Relaxed structures: Fe2CoPd

In Fe2CoPd, every Fe atom was replaced by Mn or Ni. Each began in the structure of Fe2CoPd, and the atoms and the lattice relaxed within its symmetry.

Mn2CoPd (P4/mmm), spin-polarized, relaxed in PBE (VASP):
{"group": "P4/mmm", "cell": {"a": 2.969, "c": 6.121}, "sites": [["Co", "1d", 0.5, 0.5, 0.5], ["Mn", "2g", 0, 0, 0.2727], ["Pd", "1c", 0.5, 0.5, 0]]}

Ni2CoPd (P4/mmm), spin-polarized, relaxed in PBE (VASP):
{"group": "P4/mmm", "cell": {"a": 2.599, "c": 7.162}, "sites": [["Co", "1d", 0.5, 0.5, 0.5], ["Ni", "2g", 0, 0, 0.2703], ["Pd", "1c", 0.5, 0.5, 0]]}
